Relaxed structures: In3GaTe4

In In3GaTe4, a fraction x of the Ga atoms was replaced by Al. Every composition used one cell of 16 atoms with 2 of these sites, and the atoms and the lattice relaxed.

In3GaTe4 (Cmcm), relaxed in PBE (VASP):
{"group": "Cmcm", "cell": {"a": 12.206, "b": 7.052, "c": 12.231}, "sites": [["Ga", "4c", 0, 0.0025, 0.25], ["In", "4c", 0, 0.496, 0.75], ["In", "8e", 0.2364, 0, 0], ["Te", "8f", 0, 0.235, 0.0756], ["Te", "8g", 0.1751, 0.2295, 0.75]]}

In6AlGaTe8 (Amm2), relaxed in PBE (VASP):
{"group": "Amm2", "cell": {"a": 12.257, "b": 12.269, "c": 7.042}, "sites": [["Al", "2a", 0, 0, 0.9963], ["Ga", "2b", 0.5, 0, 0.0003], ["In", "2a", 0, 0, 0.4946], ["In", "2b", 0.5, 0, 0.5028], ["In", "8f", 0.2503, 0.2335, 0.0046], ["Te", "4c", 0.1732, 0, 0.7658], ["Te", "4c", 0.326, 0, 0.2331], ["Te", "4d", 0, 0.1733, 0.2262], ["Te", "4e", 0.5, 0.1745, 0.7686]]}

In3AlTe4 (Cmcm), relaxed in PBE (VASP):
{"group": "Cmcm", "cell": {"a": 12.332, "b": 7.03, "c": 12.285}, "sites": [["Al", "4c", 0, 0.0014, 0.75], ["In", "4c", 0, 0.4956, 0.25], ["In", "8e", 0.2307, 0, 0], ["Te", "8f", 0, 0.2325, 0.5773], ["Te", "8g", 0.1728, 0.228, 0.25]]}
